Relaxed structures: Rb2NaZrOF5

Films of Rb2NaZrOF5 with (100) faces were cut to different thicknesses. Each has the bulk's composition, and bare surfaces. Indices refer to the conventional cell of the ordered crystal (I4mm). On the cubic axes of the simpler crystal in which O and F aren't told apart, (100) is of the type {110}. The in-plane lattice was held at the bulk's, and all atoms relaxed.

Rb2NaZrOF5 (I4mm), relaxed in PBEsol (GPAW):
{"group": "I4mm", "cell": {"a": 6.089, "c": 8.705}, "sites": [["F", "2a", 0, 0, 0.5081], ["F", "8c", 0.2369, 0.2369, 0.7376], ["Na", "2a", 0, 0, 0.2391], ["O", "2a", 0, 0, 0.9737], ["Rb", "4b", 0, 0.5, 0.4999], ["Zr", "2a", 0, 0, 0.7616]]}

The (100) surface of Rb2NaZrOF5 (I4mm), 6.1 Å film, relaxed in r2SCAN (VASP):
20
Lattice="6.1228 0 0 0 8.7524 0 0 0 18.9662" pbc="T T F"
F 1.461 2.046 6.735
F 4.662 2.046 6.735
Zr 3.061 2.31 7.912
Rb 0 4.216 8.01
O 3.061 4.19 7.961
F 3.061 0.04 8.075
Rb 0 0.098 8.061
Na 3.061 6.478 8.07
F 1.359 6.5 9.425
F 4.764 6.5 9.425
F 1.703 2.124 9.542
F 4.42 2.124 9.542
Na 0 2.102 10.897
F 0 4.416 10.891
Rb 3.061 4.474 10.906
O 0 8.566 11.005
Rb 3.061 8.592 10.956
Zr 0 6.686 11.054
F 1.6 6.422 12.231
F 4.523 6.422 12.231

The (100) surface of Rb2NaZrOF5 (I4mm), 6.1 Å film, relaxed in PBEsol (GPAW):
20
Lattice="6.0895 0 0 0 8.7044 0 0 0 18.9662" pbc="T T F"
F 1.457 2.036 6.744
F 4.632 2.036 6.744
Zr 3.045 2.294 7.912
Rb 0 4.181 8.035
O 3.045 4.162 7.96
Na 3.045 6.446 8.04
F 3.045 0.041 8.069
Rb 0 0.112 8.094
F 1.345 6.463 9.431
F 4.744 6.463 9.431
F 1.7 2.111 9.535
F 4.39 2.111 9.535
Na 0 2.093 10.926
F 0 4.393 10.897
Rb 3.045 4.464 10.873
Rb 3.045 8.533 10.931
O 0 8.515 11.006
Zr 0 6.646 11.055
F 1.587 6.388 12.222
F 4.502 6.388 12.222

The (100) surface of Rb2NaZrOF5 (I4mm), 9.2 Å film, relaxed in r2SCAN (VASP):
30
Lattice="6.1228 0 0 0 8.7524 0 0 0 22.0311" pbc="T T F"
F 1.476 2.041 6.642
F 4.647 2.041 6.642
Zr 3.061 2.317 7.84
O 3.061 4.195 7.908
Rb 0 0.159 8.032
Rb 0 4.151 8.001
F 3.061 0.037 8.056
Na 3.061 6.472 8.096
F 1.648 2.137 9.423
F 4.475 2.137 9.423
F 1.417 6.446 9.522
F 4.706 6.446 9.522
Rb 3.061 0.129 11.016
Na 0 2.1 11.016
Rb 3.061 4.25 11.016
F 0 4.449 11.016
Zr 0 6.661 11.016
O 0 8.521 11.016
F 1.417 6.446 12.509
F 4.706 6.446 12.509
F 1.648 2.137 12.608
F 4.475 2.137 12.608
Na 3.061 6.472 13.935
F 3.061 0.037 13.976
Rb 0 0.159 13.999
Rb 0 4.151 14.03
O 3.061 4.195 14.123
Zr 3.061 2.317 14.191
F 1.476 2.041 15.389
F 4.647 2.041 15.389

The (100) surface of Rb2NaZrOF5 (I4mm), 9.2 Å film, relaxed in PBEsol (GPAW):
30
Lattice="6.0895 0 0 0 8.7044 0 0 0 22.0311" pbc="T T F"
F 1.471 2.031 6.643
F 4.619 2.031 6.643
Zr 3.045 2.302 7.83
O 3.045 4.168 7.896
F 3.045 0.04 8.048
Rb 0 4.12 8.005
Rb 0 0.174 8.054
Na 3.045 6.441 8.083
F 1.647 2.126 9.408
F 4.442 2.126 9.408
F 1.403 6.406 9.534
F 4.686 6.406 9.534
Rb 3.045 0.139 11.016
Na 0 2.094 11.016
Rb 3.045 4.217 11.016
F 0 4.422 11.016
Zr 0 6.62 11.016
O 0 8.47 11.016
F 1.403 6.406 12.498
F 4.686 6.406 12.498
F 1.647 2.126 12.623
F 4.442 2.126 12.623
Na 3.045 6.441 13.949
F 3.045 0.04 13.983
Rb 0 0.174 13.978
Rb 0 4.12 14.026
O 3.045 4.168 14.135
Zr 3.045 2.302 14.201
F 1.471 2.031 15.389
F 4.619 2.031 15.389

The (100) surface of Rb2NaZrOF5 (I4mm), 12.3 Å film, relaxed in r2SCAN (VASP):
40
Lattice="6.1228 0 0 0 8.7524 0 0 0 25.096" pbc="T T F"
F 1.477 2.04 6.669
F 4.646 2.04 6.669
Zr 3.061 2.314 7.87
O 3.061 4.192 7.928
Rb 0 0.156 8.04
Rb 0 4.149 8.006
F 3.061 0.037 8.071
Na 3.061 6.473 8.065
F 1.657 2.135 9.46
F 4.466 2.135 9.46
F 1.398 6.449 9.462
F 4.725 6.449 9.462
Rb 3.061 0.064 11.003
Na 0 2.097 11.044
Rb 3.061 4.313 10.986
F 0 4.448 11.006
Zr 0 6.665 10.981
O 0 8.524 10.99
F 1.481 6.457 12.405
F 4.642 6.457 12.405
F 1.581 2.081 12.691
F 4.542 2.081 12.691
F 3.061 0.072 14.09
Zr 3.061 2.289 14.115
O 3.061 4.148 14.106
Rb 0 4.44 14.093
Na 3.061 6.473 14.052
Rb 0 8.689 14.11
F 1.664 2.073 15.634
F 4.459 2.073 15.634
F 1.404 6.512 15.636
F 4.718 6.512 15.636
Na 0 2.097 17.031
F 0 4.413 17.025
Rb 3.061 4.532 17.056
Rb 3.061 8.526 17.09
Zr 0 6.69 17.226
O 0 8.568 17.168
F 1.585 6.417 18.427
F 4.538 6.417 18.427

The (100) surface of Rb2NaZrOF5 (I4mm), 12.3 Å film, relaxed in PBEsol (GPAW):
40
Lattice="6.0895 0 0 0 8.7044 0 0 0 25.096" pbc="T T F"
F 1.471 2.031 6.665
F 4.618 2.031 6.665
Zr 3.045 2.3 7.855
O 3.045 4.166 7.913
Rb 0 4.119 8.01
Na 3.045 6.442 8.037
F 3.045 0.041 8.057
Rb 0 0.171 8.057
F 1.657 2.125 9.442
F 4.432 2.125 9.442
F 1.384 6.411 9.462
F 4.705 6.411 9.462
Rb 3.045 0.073 10.99
Na 0 2.087 11.047
Rb 3.045 4.286 10.97
F 0 4.422 10.995
Zr 0 6.625 10.971
O 0 8.473 10.98
F 1.466 6.416 12.385
F 4.623 6.416 12.385
F 1.578 2.064 12.711
F 4.511 2.064 12.711
Na 3.045 6.439 14.049
F 3.045 0.07 14.101
Zr 3.045 2.273 14.125
O 3.045 4.121 14.116
Rb 0 4.425 14.106
Rb 0 8.639 14.126
F 1.66 2.059 15.634
F 4.429 2.059 15.634
F 1.388 6.477 15.654
F 4.702 6.477 15.654
F 0 4.393 17.039
Rb 3.045 4.523 17.039
Na 0 2.09 17.059
Rb 3.045 8.471 17.086
Zr 0 6.652 17.241
O 0 8.518 17.183
F 1.573 6.383 18.431
F 4.516 6.383 18.431
